Computed properties of CoPt6Ni5 (Immm)

The starting structure is a calculated one from the Alexandria database (agm006070092).

How was it computed?
The geometry is from r2SCAN (VASP, 500 eV cutoff) under symmetry constraints. Single-point runs followed with N12 (VASP). Values from PBEsol (Quantum ESPRESSO) and the machine-learned potential PET-OMat-S follow a separate relaxation.

Computing times, on virtual CPUs of a shared Intel Xeon server
Method | k-points | One run
r2SCAN (VASP) | 9×9×9 | not given
r2SCAN (GPAW) | 9×9×9 | 2.3 h on 8 CPUs
PBEsol (Quantum ESPRESSO) | 9×9×9 | not given
N12 (VASP) | 9×9×9 | not given
PET-OMat-S | n/a | under 1 s on 1 CPU
PBEsol+DMFT (w2dynamics) | 10×10×10 | not given
One run is the wall time to compute the 12-atom cell from scratch, at fixed geometry with those k-points, plus any analysis of its bands, orbitals and charges, which differs between methods. DMFT's k-points and times are for primitive cells, which can have fewer atoms, and one run covers its bands and all the iterations of its loop.

r2SCAN tends to overstate a metal's moments. N12 is a nonseparable gradient functional of the Minnesota family, fitted to molecules and solids. The density of states is a broadened average over interpolated bands, and can be 20% or more from the value at the Fermi level itself. The spins were started parallel, and another order may lie lower.

Where are the atoms?
data_CoPt6Ni5
_symmetry_space_group_name_H-M 'Immm'
_symmetry_Int_Tables_number 71
_cell_length_a 3.829
_cell_length_b 7.191
_cell_length_c 11.499
_cell_angle_alpha 90
_cell_angle_beta 90
_cell_angle_gamma 90
loop_
_atom_site_label
_atom_site_fract_x
_atom_site_fract_y
_atom_site_fract_z
Co1 0 0 0
Ni1 0 0.5 0
Ni2 0 0 0.3327
Ni3 0.5 0 0.1632
Pt1 0 0.2471 0.5
Pt2 0 0.2513 0.1671

What does the calculation predict?
Property | r2SCAN | PBEsol | PET-OMat-S | N12
Formation energy (eV/atom) | −0.143 | −0.090 | −0.100 | n/a
Spin moment per atom (μB) | 0.74 | 0.64 | n/a | 0.59
Volume per atom (Å³) | 13.19 | 12.84 | 13.34 | n/a
Bulk modulus (GPa) | n/a | n/a | 206 | n/a
Density of states within 0.4 eV of E_F (states/eV per atom) | 0.98 | 1.37 | n/a | 1.46

It has no band gap in r2SCAN, and the states at the Fermi level are mainly Ni d and Pt d. Dynamical mean-field theory (PBEsol+DMFT in w2dynamics; U = 7.3 eV and J = 0.88 eV on Co d; U = 8.5 eV and J = 0.93 eV on Ni d) describes the paramagnet at 600 K. Such results depend on U and J. The paramagnet is a metal whose quasiparticles are damped, so its mass enhancement is rough. It has a mass enhancement of 2.0 and unscreened d moments of up to 1.5 μB.

What is known of its stability?
At 0 K, PET-OMat-S finds no imaginary vibration in a supercell of 24 atoms.